Relaxed structures: Ag

One point defect at a time was put into pure Ag: Ag vacancy; N interstitial. The perfect cell has 27 atoms. Its lattice was held, and the atoms relaxed.

A neutral Ag vacancy in Ag (Fm-3m), 27-atom cell, relaxed in PBEsol (VASP):
{"group": "Fm-3m", "cell": {"a": 12.155}, "sites": [["Ag", "24e", 0, 0, 0.3328], ["Ag", "32f", 0.1668, 0.1668, 0.3332], ["Ag", "48h", 0, 0.1649, 0.1649]]}

A neutral N interstitial in Ag (Fm-3m), 27-atom cell, relaxed in PBEsol (VASP):
{"group": "Fm-3m", "cell": {"a": 12.155}, "sites": [["Ag", "4a", 0, 0, 0], ["Ag", "24e", 0, 0, 0.323], ["Ag", "32f", 0.1673, 0.1673, 0.3327], ["Ag", "48h", 0, 0.1663, 0.1663], ["N", "4b", 0, 0, 0.5]]}
